Relaxed structures from a DFT study of W on Y's site in YOF (R-3m)

They can include metastable forms and reference structures, such as a clean host or a free molecule. Learned potentials proposed many of the starting structures, and made any amorphous part.

A periodic cell (F44O44WY43, charge -4, atomic moments summing to 1 μB), relaxed in r2SCAN:
132
Lattice="-1.8981 -1.0959 12.5995 -11.3886 2.1917 -6.2998 3.7962 -10.9587 -6.2998" pbc="T T T"
O -7.576 -8.771 -11.943
W -7.506 -8.804 -8.655
O -7.588 -4.357 -8.612
O -5.819 -7.68 -8.469
Y -3.921 -8.806 -8.084
Y -5.729 -5.512 -8.051
F -1.927 -9.891 -7
F -3.823 -6.579 -7.01
F -9.449 -3.301 -6.997
F -7.578 -6.316 -6.856
F -9.232 0.959 -5.754
F -0.071 -8.729 -5.652
F -3.718 -8.695 -5.551
F -9.579 -5.468 -5.583
F -5.619 -5.46 -5.567
F -1.907 -5.494 -5.616
F -7.586 -2.18 -5.612
F -7.587 -8.767 -5.478
Y 2.142 -10.008 -4.59
Y -5.706 -9.854 -4.563
Y -1.85 -9.861 -4.565
Y -7.608 -6.594 -4.581
Y -3.777 -6.581 -4.559
Y -5.696 -3.298 -4.579
Y -9.52 -3.246 -4.571
Y -7.601 0.013 -4.552
Y 0.04 -6.624 -4.539
O -5.678 -7.654 -3.994
O -1.866 -7.66 -3.97
O 1.899 -7.708 -3.989
O -7.614 -4.379 -4.044
O -3.776 -4.373 -4.001
O -9.515 -1.096 -4.046
O -5.655 -1.115 -4.035
O -5.67 -9.866 -2.284
O -1.88 -9.871 -2.294
O -7.601 -6.557 -2.295
O -3.781 -6.577 -2.288
O 0.03 -6.606 -2.261
O -5.722 -3.309 -2.336
O -1.891 -3.289 -2.292
O -9.498 -3.223 -2.319
O -7.527 -0.044 -2.334
O -3.787 -0.005 -2.295
O -11.471 0.115 -2.169
O 2.056 -9.976 -2.12
Y -7.634 -4.358 -1.771
Y -5.683 -1.11 -1.759
Y -9.539 -0.941 -1.807
Y 1.961 -7.752 -1.739
Y -9.501 -7.698 -1.703
Y -5.694 -7.661 -1.735
Y -1.872 -7.687 -1.726
Y -3.798 -4.378 -1.748
Y 0.016 -4.41 -1.727
Y -1.847 -1.07 -1.706
F -7.523 -8.726 -0.782
F -9.514 -5.367 -0.777
F -3.888 -2.262 -0.763
F 0.01 -2.27 -0.776
F -3.768 -8.779 -0.695
F 0.015 -8.798 -0.716
F -1.909 -5.489 -0.707
F -5.696 -5.448 -0.708
F -7.57 -2.186 -0.684
F -9.198 0.942 -0.489
F -5.638 -7.634 0.638
F -9.463 -7.392 0.574
F -0.012 -4.452 0.641
F -2.136 -1.23 0.57
F -0.049 -10.899 0.735
F -1.881 -7.668 0.68
F -7.615 -4.403 0.659
F -3.784 -4.399 0.672
F -9.518 -1.181 0.715
F -5.667 -1.095 0.691
Y -7.784 -8.901 1.678
Y -3.83 -8.762 1.75
Y -5.714 -5.519 1.729
Y -1.894 -5.441 1.744
Y -11.376 -2.196 1.745
Y -7.592 -2.196 1.705
Y -3.794 -2.197 1.739
Y 0.021 -1.949 1.679
Y -0.013 -8.757 1.759
Y -9.48 -5.495 1.761
O -1.927 -9.856 2.309
O -5.677 -9.834 2.277
O 1.874 -9.843 2.302
O -7.573 -6.578 2.305
O -3.793 -6.571 2.296
O -0.022 -6.556 2.314
O -9.473 -3.286 2.302
O -5.717 -3.327 2.251
O -1.897 -3.293 2.294
O -11.377 -0.022 2.304
O -7.575 -0.008 2.275
O -3.771 0.013 2.306
O -3.818 -8.757 4.026
O -0.02 -8.746 4.012
O -5.687 -5.484 4.016
O -1.919 -5.473 4.012
O -11.374 -2.202 4.008
O -7.55 -2.206 3.973
O -3.851 -2.225 3.966
Y -5.697 -3.308 4.542
Y -1.909 -3.246 4.539
Y -7.57 -0.009 4.544
Y -3.717 -0.024 4.541
Y -1.928 -9.857 4.576
Y -3.804 -6.583 4.566
Y 0.004 -6.536 4.557
Y -9.475 -3.282 4.555
Y -11.418 0.025 4.591
F -0.066 -10.912 5.544
F -9.366 -1.155 5.531
F -1.888 -7.636 5.621
F -7.605 -4.386 5.612
F -3.79 -4.379 5.631
F -0.018 -4.366 5.58
F -5.673 -1.106 5.618
F -2.17 -1.268 5.737
F 0.013 -6.57 7
F -1.869 -3.369 7.047
F -5.687 -3.309 6.964
F -7.577 0.002 6.979
Y -3.775 -4.383 8.049
Y -5.68 -1.093 8.036
Y -1.87 -1.079 7.993
O -1.893 -5.522 8.609
O -3.792 -2.197 8.576
O -1.893 -1.089 10.239

A periodic cell (F44O44WY43, charge +1, atomic moments summing to 1.9 μB), relaxed in r2SCAN:
132
Lattice="-1.8981 -1.0959 12.5995 -11.3886 2.1917 -6.2998 3.7962 -10.9587 -6.2998" pbc="T T T"
O -7.606 -8.777 -10.255
O -7.59 -4.362 -8.612
O -5.922 -7.815 -8.507
W -7.621 -8.782 -8.151
Y -3.788 -8.811 -8
Y -5.726 -5.469 -8.001
F -3.87 -6.626 -7.068
F -1.909 -9.879 -6.984
F -9.472 -3.28 -6.987
F -7.594 -6.44 -6.949
F -7.565 -8.765 -5.919
F 0.004 -8.783 -5.618
F -3.747 -8.737 -5.588
F -9.528 -5.455 -5.599
F -5.649 -5.472 -5.594
F -1.936 -5.516 -5.64
F -7.612 -2.168 -5.586
F -9.502 1.106 -5.601
Y -5.677 -9.868 -4.598
Y 1.902 -9.863 -4.595
Y -7.583 -6.567 -4.595
Y -3.795 -6.583 -4.558
Y 0.003 -6.584 -4.558
Y -5.687 -3.29 -4.554
Y -7.59 -0.004 -4.556
Y -1.884 -9.864 -4.548
Y -9.49 -3.284 -4.545
O -5.72 -7.692 -4.038
O -1.878 -7.673 -3.993
O 1.898 -7.71 -3.98
O -7.589 -4.389 -4.013
O -3.786 -4.386 -3.994
O -9.527 -1.079 -3.961
O -5.683 -1.101 -4.009
O -5.687 -9.862 -2.296
O -1.894 -9.875 -2.282
O -7.582 -6.578 -2.292
O -3.799 -6.589 -2.304
O 0.016 -6.571 -2.281
O -9.471 -3.292 -2.273
O -5.687 -3.297 -2.283
O -1.886 -3.288 -2.289
O -7.559 -0.027 -2.311
O -3.783 -0.003 -2.289
O 2.095 -9.951 -2.219
O -11.356 0.218 -2.209
Y -9.472 -7.676 -1.758
Y -5.692 -7.678 -1.744
Y -1.888 -7.675 -1.731
Y 1.927 -7.645 -1.709
Y -7.581 -4.398 -1.73
Y -3.787 -4.39 -1.728
Y 0.001 -4.386 -1.741
Y -9.447 -1.091 -1.699
Y -5.668 -1.11 -1.73
Y -1.887 -1.1 -1.748
F -7.594 -8.776 -0.678
F -3.789 -8.766 -0.676
F 0.06 -8.801 -0.745
F -9.487 -5.499 -0.681
F -5.673 -5.483 -0.669
F -1.903 -5.487 -0.685
F -7.569 -2.192 -0.663
F -3.78 -2.2 -0.677
F 0.012 -2.186 -0.674
F -9.336 1.007 -0.638
F 0 -10.952 0.688
F -9.481 -7.696 0.694
F -5.706 -7.685 0.688
F -1.864 -7.684 0.682
F -7.591 -4.424 0.71
F -3.767 -4.374 0.723
F 0.002 -4.382 0.685
F -9.494 -1.147 0.705
F -5.65 -1.092 0.718
F -1.884 -1.094 0.691
Y -7.599 -8.779 1.716
Y -3.799 -8.773 1.746
Y 0.009 -8.768 1.731
Y -9.483 -5.486 1.739
Y -1.889 -5.484 1.749
Y -11.383 -2.192 1.729
Y -7.585 -2.2 1.746
Y -3.788 -2.197 1.747
Y 0.008 -2.196 1.71
Y -5.692 -5.494 1.75
O -1.897 -9.865 2.288
O 1.94 -9.88 2.251
O -5.737 -9.838 2.346
O -7.589 -6.637 2.346
O -3.793 -6.589 2.292
O 0.002 -6.569 2.308
O -9.487 -3.296 2.294
O -5.689 -3.3 2.295
O -1.846 -3.269 2.342
O -11.382 0.036 2.252
O -7.586 -0.002 2.282
O -3.746 0.019 2.341
O -3.791 -8.785 4.019
O 0.021 -8.78 3.99
O -5.703 -5.484 4.023
O -1.907 -5.486 4.017
O -11.394 -2.177 3.987
O -7.591 -2.19 4.017
O -3.813 -2.206 4.008
Y -11.382 0.011 4.539
Y -1.89 -9.867 4.56
Y -3.799 -6.591 4.567
Y 0.007 -6.58 4.566
Y -9.493 -3.271 4.563
Y -5.705 -3.3 4.572
Y -1.919 -3.289 4.593
Y -7.596 0.005 4.566
Y -3.8 -0.029 4.592
F 0.017 -10.961 5.622
F -1.879 -7.681 5.615
F -7.62 -4.397 5.619
F -3.785 -4.386 5.617
F 0.002 -4.33 5.554
F -9.504 -1.092 5.617
F -5.691 -1.092 5.626
F -1.929 -1.118 5.582
F 0.016 -6.57 6.986
F -5.699 -3.302 6.979
F -1.89 -3.298 6.984
F -7.624 0.007 7.007
Y -3.8 -4.392 8.036
Y -5.695 -1.1 8.036
Y -1.899 -1.102 8.001
O -1.904 -5.493 8.576
O -3.791 -2.196 8.575
O -1.895 -1.098 10.29

A periodic cell (F22O22WY21, charge -3), relaxed in r2SCAN:
66
Lattice="7.5924 -6.5752 0 -7.5924 -2.1917 6.2998 -1.8981 -7.6711 -6.2998" pbc="T T T"
F 0.142 -8.886 -5.725
Y -1.904 -9.892 -4.556
Y 1.916 -9.858 -4.589
Y 3.874 -13.198 -4.545
O -1.696 -7.773 -4.426
O 0.035 -10.961 -3.984
O 3.735 -10.964 -3.996
W -2.315 -7.415 -2.455
O 1.929 -9.842 -2.344
O 5.683 -9.806 -2.279
O -1.752 -9.737 -2.322
O -0.016 -6.773 -2.319
O -0.002 -13.137 -2.248
O -3.866 -6.541 -1.861
Y -3.721 -10.8 -1.775
Y 0.014 -10.88 -1.722
Y 3.822 -10.922 -1.717
Y -5.711 -7.727 -1.711
Y 1.864 -7.697 -1.733
Y 5.7 -7.646 -1.713
Y -0.11 -4.542 -1.749
F -1.914 -11.95 -0.773
F -5.576 -12.033 -0.744
F -7.588 -8.788 -0.668
F 3.765 -8.792 -0.675
F 1.812 -5.515 -0.747
F -0.035 -2.191 -0.679
F 1.843 -11.924 -0.623
F -4.004 -8.914 -0.518
F 0.282 -8.917 -0.513
F -1.887 -5.26 -0.519
F -1.846 -14.114 0.61
F 5.612 -7.705 0.635
F 3.7 -4.361 0.614
F -3.731 -11.025 0.74
F -5.739 -7.576 0.694
F 1.979 -7.595 0.729
F 0.067 -4.376 0.716
F -0.084 -11.038 0.768
F -1.902 -7.666 0.835
F -3.831 -4.348 0.765
Y -3.762 -8.753 1.748
Y -0.03 -8.751 1.724
Y -1.905 -5.505 1.75
Y -1.922 -12.106 1.795
Y -7.563 -8.722 1.752
Y 3.816 -8.715 1.771
Y 1.915 -5.452 1.767
Y -5.709 -5.444 1.762
O -1.902 -9.864 2.331
O -5.648 -9.843 2.261
O 1.863 -9.838 2.289
O -7.559 -6.558 2.349
O -3.827 -6.559 2.32
O 0.028 -6.563 2.305
O 3.754 -6.513 2.335
O -1.898 -3.32 2.297
O -3.787 -8.748 4.047
O -0.004 -8.746 4.025
O -5.705 -5.477 4.046
O -1.881 -5.482 4.002
O -3.86 -2.218 3.992
Y -3.796 -6.541 4.579
Y -0.001 -6.538 4.57
Y -5.724 -3.314 4.576
F -1.864 -7.65 5.617

A periodic cell (F22O22WY21, charge -3), relaxed in r2SCAN:
66
Lattice="7.5924 -6.5752 0 -7.5924 -2.1917 6.2998 -1.8981 -7.6711 -6.2998" pbc="T T T"
F 0.089 -8.922 -5.723
Y 3.848 -13.193 -4.593
Y -1.905 -9.916 -4.594
Y 1.902 -9.85 -4.574
O -1.733 -7.807 -4.343
O 1.846 -14.151 -3.965
O 0.019 -10.957 -3.97
O 3.707 -10.999 -3.958
O 1.904 -7.648 -4.04
O -1.806 -9.713 -2.355
W -2.476 -7.537 -2.409
O 1.908 -9.824 -2.334
O 5.653 -9.795 -2.305
O 0.097 -6.593 -2.291
O -0.02 -13.129 -2.24
Y -3.759 -10.786 -1.804
Y -0.013 -10.863 -1.721
Y 3.809 -10.93 -1.706
Y -5.717 -7.734 -1.701
Y 1.861 -7.666 -1.72
Y 5.672 -7.637 -1.736
Y -0.073 -4.46 -1.733
O -3.842 -6.571 -1.604
F -5.605 -12.01 -0.757
F -1.94 -11.93 -0.776
F 3.762 -8.79 -0.674
F 1.884 -5.452 -0.683
F -0.069 -2.188 -0.698
F 1.789 -11.883 -0.623
F -7.611 -8.794 -0.649
F -4.126 -9.001 -0.452
F 0.226 -8.872 -0.542
F -1.873 -5.153 -0.52
F -1.888 -14.129 0.623
F 5.602 -7.682 0.615
F 3.743 -4.33 0.635
F -5.788 -7.554 0.715
F 1.961 -7.591 0.724
F 0.084 -4.369 0.714
F -3.763 -11.068 0.77
F -0.125 -10.996 0.759
F -1.942 -7.654 0.829
F -3.866 -4.346 0.763
Y -0.059 -8.736 1.714
Y -1.933 -5.505 1.732
Y -5.742 -5.427 1.746
Y -1.957 -12.085 1.786
Y -7.61 -8.699 1.809
Y -3.805 -8.734 1.758
Y 3.799 -8.699 1.757
Y 1.907 -5.444 1.768
O -1.937 -9.846 2.319
O 1.834 -9.823 2.276
O -7.608 -6.518 2.34
O -3.858 -6.543 2.325
O 0.012 -6.55 2.297
O -1.918 -3.311 2.261
O -3.81 -8.734 4.046
O -0.027 -8.735 4.017
O -5.724 -5.453 4.04
O -1.895 -5.462 3.987
O -3.903 -2.212 3.965
Y -3.811 -6.517 4.58
Y -0.017 -6.523 4.557
Y -5.744 -3.289 4.569
F -1.882 -7.638 5.581

A periodic cell (F22O22WY21, charge -3), relaxed in r2SCAN:
66
Lattice="7.5924 -6.5752 0 -7.5924 -2.1917 6.2998 -1.8981 -7.6711 -6.2998" pbc="T T T"
F 0.053 -8.814 -5.71
Y 3.721 -13.108 -4.544
Y -1.817 -9.839 -4.55
Y 1.861 -9.823 -4.508
O -2.037 -7.583 -4.186
O 0.082 -11.071 -4.03
O 3.812 -10.92 -4.033
W -1.141 -8.106 -2.432
O -4.007 -6.48 -2.359
O 0.023 -13.178 -2.28
O 5.703 -9.835 -2.307
O -1.937 -9.947 -2.225
O 2.022 -9.928 -2.243
O 0.054 -6.493 -2.2
Y 0.066 -10.917 -1.768
Y 1.888 -7.742 -1.783
Y 3.857 -11.028 -1.726
Y -3.806 -10.948 -1.727
Y -5.66 -7.679 -1.724
Y 5.681 -7.667 -1.723
Y -0.019 -4.377 -1.705
F -5.669 -12.056 -0.694
F -1.865 -12.063 -0.706
F -7.59 -8.795 -0.68
F 3.803 -8.763 -0.686
F 1.944 -5.486 -0.674
F -0.006 -2.182 -0.688
F 1.852 -12.042 -0.612
F -3.973 -8.856 -0.62
F -0.064 -8.76 -0.551
F -1.891 -5.276 -0.577
F -1.895 -14.196 0.648
F 5.648 -7.693 0.649
F -3.741 -11.006 0.664
F -0.021 -10.958 0.7
F 1.881 -7.705 0.657
F -5.705 -7.628 0.717
F -3.857 -4.377 0.71
F 0.072 -4.393 0.714
F 3.81 -4.376 0.657
F -1.905 -7.626 0.868
Y -1.899 -12.059 1.723
Y 3.797 -8.792 1.716
Y -3.748 -8.728 1.687
Y -0.04 -8.745 1.739
Y -5.736 -5.487 1.748
Y -1.891 -5.48 1.723
Y 1.906 -5.517 1.734
Y -7.574 -8.842 1.753
O -5.556 -9.853 2.237
O -1.894 -9.873 2.302
O 1.86 -9.863 2.29
O -7.612 -6.559 2.318
O 0.022 -6.565 2.32
O 3.76 -6.631 2.255
O -3.827 -6.529 2.314
O -1.919 -3.293 2.283
O -3.77 -8.752 4.001
O -0.013 -8.755 4.025
O -5.698 -5.466 4.037
O -1.889 -5.496 4.017
O -3.826 -2.218 3.971
Y -3.798 -6.579 4.565
Y 0.021 -6.552 4.589
Y -5.703 -3.28 4.55
F -1.899 -7.664 5.611

A periodic cell (F44O44WY43, charge +2, atomic moments summing to 1 μB), relaxed in r2SCAN:
132
Lattice="-1.8981 -1.0959 12.5995 -11.3886 2.1917 -6.2998 3.7962 -10.9587 -6.2998" pbc="T T T"
O -7.587 -8.768 -10.254
O -7.587 -4.336 -8.636
O -6.002 -7.873 -8.389
W -7.59 -8.767 -8.249
Y -3.722 -8.85 -7.979
Y -5.722 -5.399 -7.983
F -3.909 -6.654 -7.126
F -1.887 -9.891 -6.988
F -9.465 -3.274 -7.003
F -7.599 -6.329 -6.942
F -7.52 -8.73 -6.112
F -1.945 -5.535 -5.665
F 0.019 -8.791 -5.632
F -3.72 -8.732 -5.597
F -5.621 -5.461 -5.602
F -9.544 -5.44 -5.597
F -7.62 -2.157 -5.588
F -9.509 1.105 -5.616
Y 1.883 -9.852 -4.652
Y -5.657 -9.875 -4.615
Y -3.786 -6.586 -4.569
Y 0.006 -6.587 -4.57
Y -7.577 -6.549 -4.613
Y -5.676 -3.288 -4.554
Y -7.589 -0.01 -4.56
Y -1.873 -9.871 -4.546
Y -9.483 -3.286 -4.546
O -5.723 -7.699 -4.072
O -1.863 -7.679 -3.999
O 1.903 -7.736 -3.973
O -7.579 -4.386 -4.019
O -3.778 -4.392 -3.999
O -5.677 -1.105 -4.019
O -9.543 -1.071 -3.945
O -5.683 -9.863 -2.315
O -1.889 -9.884 -2.283
O -7.573 -6.582 -2.309
O -3.791 -6.599 -2.323
O 0.026 -6.571 -2.29
O -9.455 -3.298 -2.273
O -5.674 -3.304 -2.287
O -1.88 -3.29 -2.3
O -7.532 -0.044 -2.324
O -3.771 -0.006 -2.299
O 2.155 -10.023 -2.212
O -11.385 0.29 -2.221
Y -9.463 -7.676 -1.79
Y -5.679 -7.679 -1.775
Y 0.001 -4.388 -1.762
Y -1.882 -1.107 -1.764
Y -1.879 -7.679 -1.74
Y 1.932 -7.605 -1.707
Y -7.567 -4.409 -1.734
Y -3.776 -4.4 -1.736
Y -9.409 -1.116 -1.691
Y -5.646 -1.126 -1.738
F 0.104 -8.82 -0.787
F -7.586 -8.778 -0.693
F -3.788 -8.767 -0.684
F -9.481 -5.508 -0.692
F -5.665 -5.494 -0.675
F -1.897 -5.492 -0.692
F -7.553 -2.201 -0.672
F -3.759 -2.201 -0.678
F 0.017 -2.19 -0.687
F -9.261 0.946 -0.631
F -0.014 -10.945 0.684
F -9.477 -7.707 0.675
F -5.71 -7.693 0.67
F -1.848 -7.696 0.664
F -7.588 -4.449 0.716
F -3.762 -4.377 0.722
F 0.013 -4.38 0.672
F -9.487 -1.173 0.697
F -5.632 -1.093 0.717
F -1.856 -1.084 0.693
Y -7.565 -8.764 1.622
Y -3.793 -8.779 1.738
Y 0.014 -8.768 1.714
Y -9.481 -5.485 1.728
Y -5.683 -5.495 1.745
Y -1.888 -5.49 1.741
Y -11.382 -2.194 1.708
Y -7.58 -2.204 1.735
Y -3.781 -2.202 1.738
Y 0.012 -2.23 1.659
O 1.962 -9.893 2.215
O -11.378 0.056 2.21
O -1.896 -9.866 2.278
O -3.793 -6.6 2.284
O 0.001 -6.562 2.304
O -9.486 -3.296 2.281
O -5.682 -3.304 2.284
O -1.827 -3.27 2.347
O -7.579 -0.001 2.272
O -5.774 -9.82 2.373
O -7.587 -6.685 2.371
O -3.719 0.029 2.35
O -3.779 -8.8 4.014
O 0.038 -8.784 3.967
O -5.704 -5.475 4.019
O -1.914 -5.491 4.015
O -11.399 -2.166 3.96
O -7.59 -2.185 4.004
O -3.817 -2.209 3.998
Y -1.872 -9.868 4.541
Y -9.497 -3.251 4.545
Y -11.377 0.012 4.506
Y -3.799 -6.599 4.558
Y 0.011 -6.583 4.555
Y -5.707 -3.293 4.564
Y -1.946 -3.307 4.599
Y -3.82 -0.05 4.603
Y -7.598 0.006 4.559
F 0.006 -4.295 5.511
F 0.024 -10.962 5.61
F -1.868 -7.689 5.603
F -7.629 -4.383 5.613
F -3.79 -4.389 5.606
F -9.509 -1.085 5.606
F -5.695 -1.094 5.622
F -1.963 -1.147 5.61
F 0.024 -6.569 6.97
F -5.698 -3.307 6.968
F -1.892 -3.324 6.982
F -7.643 0.011 7.012
Y -3.801 -4.402 8.024
Y -5.696 -1.102 8.028
Y -1.917 -1.117 7.987
O -1.905 -5.506 8.56
O -3.792 -2.203 8.562
O -1.892 -1.1 10.277

A periodic cell (F44O44WY43, charge +2, atomic moments summing to 1 μB), relaxed in r2SCAN:
132
Lattice="-1.8981 -1.0959 12.5995 -11.3886 2.1917 -6.2998 3.7962 -10.9587 -6.2998" pbc="T T T"
O -7.602 -8.785 -10.249
O -7.593 -4.336 -8.642
O -6.04 -7.882 -8.377
W -7.62 -8.792 -8.246
Y -3.729 -8.856 -7.988
Y -5.732 -5.404 -7.989
F -3.915 -6.663 -7.142
F -1.895 -9.893 -6.996
F -9.468 -3.271 -7.012
F -7.613 -6.321 -6.941
F -7.494 -8.722 -6.083
F -1.955 -5.537 -5.676
F 0.011 -8.793 -5.639
F -3.729 -8.733 -5.604
F -5.62 -5.467 -5.612
F -9.555 -5.439 -5.608
F -7.624 -2.161 -5.59
F -9.516 1.103 -5.617
Y 1.879 -9.848 -4.653
Y -5.665 -9.872 -4.624
Y -1.883 -9.868 -4.554
Y -7.572 -6.56 -4.623
Y -3.789 -6.586 -4.572
Y -0.003 -6.585 -4.578
Y -9.486 -3.297 -4.555
Y -5.68 -3.294 -4.563
Y -7.591 -0.02 -4.566
O -5.718 -7.697 -4.068
O -1.868 -7.679 -4.004
O 1.893 -7.726 -3.987
O -7.583 -4.394 -4.03
O -3.778 -4.389 -4.003
O -9.546 -1.081 -3.961
O -5.675 -1.109 -4.024
O -5.689 -9.864 -2.32
O -1.893 -9.882 -2.291
O -7.573 -6.586 -2.315
O -3.794 -6.597 -2.326
O 0.018 -6.562 -2.296
O -9.458 -3.303 -2.282
O -5.68 -3.306 -2.293
O -1.884 -3.289 -2.308
O -7.534 -0.054 -2.332
O -3.775 -0.01 -2.304
O 2.144 -9.997 -2.241
O -11.379 0.265 -2.231
Y -9.465 -7.676 -1.796
Y -5.682 -7.681 -1.775
Y -0.001 -4.38 -1.771
Y -1.883 -1.105 -1.772
Y -1.885 -7.676 -1.746
Y 1.925 -7.606 -1.718
Y -7.57 -4.415 -1.742
Y -3.78 -4.399 -1.739
Y -9.414 -1.121 -1.705
Y -5.648 -1.129 -1.742
F 0.092 -8.817 -0.792
F -7.592 -8.781 -0.692
F -3.789 -8.767 -0.687
F -9.484 -5.517 -0.693
F -5.663 -5.496 -0.676
F -1.902 -5.489 -0.697
F -7.562 -2.204 -0.666
F -3.76 -2.203 -0.68
F 0.014 -2.19 -0.692
F -9.261 0.941 -0.643
F 0.005 -10.961 0.661
F -9.48 -7.718 0.679
F -5.717 -7.7 0.671
F -1.851 -7.693 0.662
F -7.587 -4.455 0.716
F -3.763 -4.375 0.722
F 0.007 -4.385 0.663
F -9.494 -1.162 0.691
F -5.634 -1.092 0.711
F -1.859 -1.083 0.686
Y -7.576 -8.773 1.625
Y -3.799 -8.781 1.735
Y 0.015 -8.769 1.707
Y -9.486 -5.484 1.725
Y -5.685 -5.495 1.744
Y -1.891 -5.494 1.735
Y -11.383 -2.191 1.697
Y -7.583 -2.201 1.732
Y -3.786 -2.198 1.737
Y 0.009 -2.237 1.651
O 1.959 -9.889 2.21
O -11.38 0.052 2.209
O -1.895 -9.869 2.264
O -3.797 -6.602 2.278
O -0.004 -6.566 2.302
O -9.489 -3.292 2.272
O -5.683 -3.301 2.283
O -1.833 -3.27 2.334
O -7.584 -0.002 2.266
O -3.728 0.032 2.338
O -5.785 -9.825 2.371
O -7.588 -6.693 2.365
O -11.402 -2.164 3.947
O -3.778 -8.806 4.008
O 0.033 -8.786 3.958
O -5.708 -5.475 4.016
O -1.917 -5.493 4.008
O -7.591 -2.185 4.001
O -3.808 -2.205 4.008
Y -1.871 -9.873 4.532
Y -9.502 -3.251 4.54
Y -11.38 0.011 4.501
Y -3.804 -6.605 4.551
Y 0.01 -6.59 4.551
Y -5.709 -3.292 4.56
Y -1.942 -3.314 4.584
Y -7.605 0.007 4.552
Y -3.821 -0.039 4.587
F 0.004 -4.31 5.507
F 0.022 -10.962 5.603
F -1.87 -7.691 5.598
F -7.635 -4.384 5.607
F -3.786 -4.394 5.598
F -9.517 -1.087 5.599
F -5.7 -1.085 5.616
F -1.883 -1.093 5.553
F 0.021 -6.569 6.968
F -5.698 -3.307 6.957
F -1.895 -3.292 6.954
F -7.655 0.012 7.01
Y -3.805 -4.396 8.015
Y -5.696 -1.105 8.021
Y -1.91 -1.111 7.98
O -1.91 -5.497 8.543
O -3.79 -2.199 8.555
O -1.892 -1.1 10.266

A periodic cell (F22O22WY21, charge -5, atomic moments summing to 1.9 μB), relaxed in r2SCAN:
66
Lattice="7.5924 -6.5752 0 -7.5924 -2.1917 6.2998 -1.8981 -7.6711 -6.2998" pbc="T T T"
F 0.086 -8.793 -5.723
Y 1.976 -9.878 -4.625
Y 3.814 -13.182 -4.546
Y -1.92 -9.904 -4.545
O -1.791 -7.679 -4.182
O 0.083 -10.941 -4.057
O 3.848 -10.928 -4.052
O 1.965 -7.725 -4.065
W -2.73 -8.17 -2.44
O 0.254 -6.442 -2.391
O 0.014 -13.131 -2.32
O -1.783 -10.047 -2.258
O 1.95 -9.857 -2.348
O 5.619 -9.901 -2.297
O -3.886 -6.432 -2.23
Y -3.804 -10.953 -1.828
Y 0.083 -10.942 -1.769
Y -5.682 -7.717 -1.799
Y 0.01 -4.313 -1.843
Y 3.809 -10.943 -1.714
Y 1.889 -7.658 -1.734
F -5.611 -12.113 -0.711
F -1.9 -12.094 -0.675
F 3.811 -8.773 -0.673
F -7.578 -8.739 -0.724
F 1.993 -5.443 -0.656
F 1.842 -12.049 -0.65
F 0.21 -8.857 -0.631
F -3.779 -8.755 -0.648
F -1.844 -5.3 -0.64
F -0.001 -2.201 -0.623
F -1.886 -14.256 0.644
F -0.028 -10.974 0.595
F -3.777 -10.947 0.598
F -5.669 -7.697 0.635
F 5.697 -7.676 0.568
F 1.939 -7.6 0.639
F -3.847 -4.42 0.653
F 0.077 -4.389 0.663
F 3.848 -4.384 0.675
F -1.87 -7.702 0.797
Y -1.89 -5.572 1.629
Y 0.002 -8.865 1.735
Y -7.513 -8.798 1.727
Y -3.793 -8.728 1.711
Y 3.925 -8.701 1.75
Y 1.884 -5.466 1.694
Y -1.799 -12.009 1.754
Y -5.791 -5.373 1.787
O -2.001 -9.835 2.215
O 2.026 -9.749 2.179
O -7.582 -6.663 2.162
O 3.705 -6.536 2.235
O -1.913 -3.437 2.183
O -3.815 -6.566 2.274
O 0.039 -6.567 2.269
O -3.769 -8.786 3.987
O -0.003 -8.624 4.036
O -5.569 -5.54 4.049
O -1.876 -5.507 3.954
O -3.871 -2.264 4.023
Y -1.774 -9.927 4.455
Y -3.737 -6.613 4.54
Y -5.825 -3.353 4.456
Y 0.019 -6.516 4.554
F -1.889 -7.668 5.607

A periodic cell (F22O22WY21, charge -5, atomic moments summing to 1.9 μB), relaxed in r2SCAN:
66
Lattice="7.5924 -6.5752 0 -7.5924 -2.1917 6.2998 -1.8981 -7.6711 -6.2998" pbc="T T T"
F 0.044 -8.847 -5.642
Y 1.965 -9.839 -4.587
Y 3.862 -13.22 -4.493
Y -1.9 -9.826 -4.491
O -1.805 -7.647 -4.198
O 0.097 -10.952 -4.013
O 3.848 -10.993 -3.993
O 1.967 -7.696 -3.968
O 0.057 -13.125 -2.261
O -1.703 -9.91 -2.319
O 1.985 -9.867 -2.341
O 5.71 -9.803 -2.331
O -3.739 -6.462 -2.293
O 0.212 -6.47 -2.305
O 3.835 -6.567 -2.105
Y 1.933 -7.66 -1.751
Y 5.691 -7.638 -1.789
Y 0.09 -10.952 -1.73
Y 3.852 -10.966 -1.734
Y -3.845 -10.791 -1.691
W -2.729 -8.192 -1.674
Y -5.551 -7.87 -1.678
Y 0.009 -4.41 -1.713
F -1.88 -12.067 -0.737
F -7.671 -8.812 -0.717
F 3.821 -8.83 -0.676
F -0.006 -2.199 -0.686
F 1.963 -11.945 -0.64
F 0.293 -8.889 -0.581
F 1.938 -5.375 -0.609
F -1.844 -5.188 -0.576
F -5.327 -9.679 -0.167
F 5.683 -7.702 0.638
F -1.818 -14.162 0.68
F -3.708 -11.165 0.72
F -0.032 -11.052 0.677
F 1.99 -7.607 0.696
F -5.86 -7.516 0.704
F 3.892 -4.398 0.692
F -1.723 -7.554 0.783
F -3.802 -4.376 0.765
F 0.093 -4.358 0.763
Y -3.751 -8.754 1.187
Y -1.873 -12.051 1.729
Y 3.838 -8.762 1.71
Y -0.008 -8.748 1.688
Y -5.683 -5.486 1.736
Y -1.867 -5.493 1.747
Y -7.517 -8.781 1.806
Y 1.978 -5.453 1.782
O 1.82 -9.89 2.218
O -1.902 -9.829 2.241
O -3.798 -6.606 2.263
O 0.107 -6.56 2.319
O 3.818 -6.569 2.268
O -7.602 -6.543 2.345
O -1.87 -3.331 2.252
O -3.962 -2.324 3.82
O -0.009 -8.769 3.98
O -1.863 -5.569 3.981
O -5.677 -5.483 3.998
Y -3.757 -6.6 4.526
Y 0.055 -6.539 4.572
Y -5.723 -3.306 4.553
F -3.789 -4.484 5.575
F -1.781 -7.668 5.664
